Relaxed structures: AgMgSb

Films of AgMgSb with (100) faces were cut to different thicknesses. Each has the bulk's composition, and bare surfaces. The in-plane lattice was held at the bulk's, and all atoms relaxed.

The (100) surface of AgMgSb (P4/nmm), 4.5 Å film, relaxed in PBE (VASP):
6
Lattice="4.4551 0 0 0 6.8956 0 0 0 15.2275" pbc="T T F"
Sb 0 5.213 6.18
Mg 2.228 0.093 6.605
Ag 0 2.597 7.492
Ag 2.228 4.298 7.735
Mg 0 6.803 8.622
Sb 2.228 1.682 9.048

The (100) surface of AgMgSb (P4/nmm), 6.7 Å film, relaxed in PBE (VASP):
9
Lattice="4.4551 0 0 0 6.8956 0 0 0 17.4551" pbc="T T F"
Sb 0 5.131 5.978
Mg 2.228 6.643 6.491
Ag 0 2.794 7.314
Sb 2.228 1.553 8.728
Ag 2.228 4.408 8.728
Mg 0 6.249 8.728
Ag 0 2.794 10.141
Mg 2.228 6.643 10.964
Sb 0 5.131 11.477

The (100) surface of AgMgSb (P4/nmm), 8.9 Å film, relaxed in PBE (VASP):
12
Lattice="4.4551 0 0 0 6.8956 0 0 0 19.6826" pbc="T T F"
Sb 0 5.131 5.865
Mg 2.228 6.883 6.318
Ag 0 2.559 7.242
Ag 2.228 4.302 7.51
Mg 0 6.564 8.456
Sb 2.228 1.665 8.677
Sb 0 5.23 11.006
Mg 2.228 0.332 11.226
Ag 0 2.594 12.173
Ag 2.228 4.337 12.44
Mg 0 0.013 13.365
Sb 2.228 1.764 13.818

The (100) surface of AgMgSb (P4/nmm), 11.1 Å film, relaxed in PBE (VASP):
15
Lattice="4.4551 0 0 0 6.8956 0 0 0 21.9102" pbc="T T F"
Sb 0 5.293 5.873
Mg 2.228 0.178 6.399
Ag 0 2.494 7.104
Ag 2.228 4.286 7.297
Mg 0 6.566 8.562
Sb 2.228 1.85 8.802
Ag 0 2.13 10.955
Sb 0 5 10.955
Mg 2.228 6.674 10.955
Sb 2.228 1.85 13.108
Mg 0 6.566 13.348
Ag 2.228 4.286 14.614
Ag 0 2.494 14.806
Mg 2.228 0.178 15.511
Sb 0 5.293 16.037
